Relaxed structures: GeSiCSn

In GeSiCSn, every Si atom was replaced by Hf, Ta or Pb. Each began in the structure of GeSiCSn, and the atoms and the lattice relaxed within its symmetry.

GeSiCSn (P3m1), unstable to distortion according to a learned potential, relaxed in PBEsol (VASP):
{"group": "P3m1", "cell": {"a": 3.269, "c": 22.533}, "sites": [["C", "1a", 0, 0, 0.8782], ["C", "1b", "1/3", "2/3", 0.985], ["C", "1c", "2/3", "1/3", 0.5801], ["Ge", "1a", 0, 0, 0.4428], ["Ge", "1b", "1/3", "2/3", 0.7227], ["Ge", "1c", "2/3", "1/3", 0.2007], ["Si", "1a", 0, 0, 0.5529], ["Si", "1a", 0, 0, 0.9625], ["Si", "1c", "2/3", "1/3", 0.6634], ["Sn", "1b", "1/3", "2/3", 0.0881], ["Sn", "1b", "1/3", "2/3", 0.8405], ["Sn", "1c", "2/3", "1/3", 0.3293]]}

GeHfCSn (P3m1), unstable to distortion according to a learned potential, relaxed in PBEsol (VASP):
{"group": "P3m1", "cell": {"a": 3.455, "c": 23.3}, "sites": [["C", "1a", 0, 0, 0.8862], ["C", "1b", "1/3", "2/3", 0.0102], ["C", "1c", "2/3", "1/3", 0.5608], ["Ge", "1a", 0, 0, 0.4136], ["Ge", "1b", "1/3", "2/3", 0.7378], ["Ge", "1c", "2/3", "1/3", 0.197], ["Hf", "1a", 0, 0, 0.5319], ["Hf", "1a", 0, 0, 0.9792], ["Hf", "1c", "2/3", "1/3", 0.6495], ["Sn", "1b", "1/3", "2/3", 0.1035], ["Sn", "1b", "1/3", "2/3", 0.8524], ["Sn", "1c", "2/3", "1/3", 0.3241]]}

GeTaCSn (P3m1), unstable to distortion according to a learned potential, relaxed in PBEsol (VASP):
{"group": "P3m1", "cell": {"a": 3.397, "c": 22.773}, "sites": [["C", "1a", 0, 0, 0.8853], ["C", "1b", "1/3", "2/3", 0.0025], ["C", "1c", "2/3", "1/3", 0.557], ["Ge", "1a", 0, 0, 0.4197], ["Ge", "1b", "1/3", "2/3", 0.7288], ["Ge", "1c", "2/3", "1/3", 0.2112], ["Sn", "1b", "1/3", "2/3", 0.1045], ["Sn", "1b", "1/3", "2/3", 0.8458], ["Sn", "1c", "2/3", "1/3", 0.3333], ["Ta", "1a", 0, 0, 0.5359], ["Ta", "1a", 0, 0, 0.9757], ["Ta", "1c", "2/3", "1/3", 0.6464]]}

GePbCSn (P3m1), unstable to distortion according to a learned potential, relaxed in PBEsol (VASP):
{"group": "P3m1", "cell": {"a": 3.572, "c": 24.922}, "sites": [["C", "1a", 0, 0, 0.8976], ["C", "1b", "1/3", "2/3", 0.0243], ["C", "1c", "2/3", "1/3", 0.5467], ["Ge", "1a", 0, 0, 0.3993], ["Ge", "1b", "1/3", "2/3", 0.7574], ["Ge", "1c", "2/3", "1/3", 0.1822], ["Pb", "1a", 0, 0, 0.5134], ["Pb", "1a", 0, 0, 0.9883], ["Pb", "1c", "2/3", "1/3", 0.6403], ["Sn", "1b", "1/3", "2/3", 0.1093], ["Sn", "1b", "1/3", "2/3", 0.8665], ["Sn", "1c", "2/3", "1/3", 0.3208]]}
